Relaxed structures: W2SSe3

Biaxial strain was applied to W2SSe3 in the (001) plane. Positive strain is tensile. Indices refer to the conventional cell of the ordered crystal (Pmn21). On the hexagonal axes of the simpler crystal in which S and Se aren't told apart, (001) is of the type {0001}. The atoms and the rest of the lattice relaxed, so that the only stress is the imposed one.

W2SSe3 (Pmn21), relaxed in PBE+D3(BJ) (VASP):
{"group": "Pmn2_1", "cell": {"a": 3.248, "b": 5.622, "c": 12.659}, "sites": [["S", "2a", 0, 0.4177, 0.6266], ["Se", "2a", 0, 0.082, 0.1138], ["Se", "2a", 0, 0.0834, 0.3808], ["Se", "2a", 0, 0.4193, 0.8837], ["W", "2a", 0, 0.088, 0.7478], ["W", "2a", 0, 0.419, 0.2474]]}

W2SSe3 (Pmn21), -0.75% biaxial strain in the (001) plane, relaxed in PBE+D3(BJ) (VASP):
{"group": "Pmn2_1", "cell": {"a": 3.224, "b": 5.58, "c": 12.696}, "sites": [["S", "2a", 0, 0.4176, 0.6262], ["Se", "2a", 0, 0.0821, 0.1134], ["Se", "2a", 0, 0.0835, 0.3813], ["Se", "2a", 0, 0.4192, 0.884], ["W", "2a", 0, 0.0877, 0.7478], ["W", "2a", 0, 0.4188, 0.2474]]}

W2SSe3 (Pmn21), -1.5% biaxial strain in the (001) plane, relaxed in PBE+D3(BJ) (VASP):
{"group": "Pmn2_1", "cell": {"a": 3.2, "b": 5.538, "c": 12.733}, "sites": [["S", "2a", 0, 0.4176, 0.6259], ["Se", "2a", 0, 0.0821, 0.113], ["Se", "2a", 0, 0.0835, 0.3817], ["Se", "2a", 0, 0.4191, 0.8842], ["W", "2a", 0, 0.0874, 0.7478], ["W", "2a", 0, 0.4186, 0.2474]]}

W2SSe3 (Pmn21), -2.25% biaxial strain in the (001) plane, relaxed in PBE+D3(BJ) (VASP):
{"group": "Pmn2_1", "cell": {"a": 3.175, "b": 5.496, "c": 12.77}, "sites": [["S", "2a", 0, 0.4175, 0.6256], ["Se", "2a", 0, 0.0821, 0.1126], ["Se", "2a", 0, 0.0835, 0.3821], ["Se", "2a", 0, 0.419, 0.8845], ["W", "2a", 0, 0.0871, 0.7478], ["W", "2a", 0, 0.4184, 0.2474]]}

W2SSe3 (Pmn21), -2.25% biaxial strain in the (001) plane, other dimensions held, relaxed in PBE+D3(BJ) (VASP):
{"group": "Pmn2_1", "cell": {"a": 3.175, "b": 5.496, "c": 12.659}, "sites": [["S", "2a", 0, 0.4174, 0.6246], ["Se", "2a", 0, 0.0821, 0.1116], ["Se", "2a", 0, 0.0837, 0.3831], ["Se", "2a", 0, 0.4191, 0.8856], ["W", "2a", 0, 0.0872, 0.7478], ["W", "2a", 0, 0.4185, 0.2473]]}
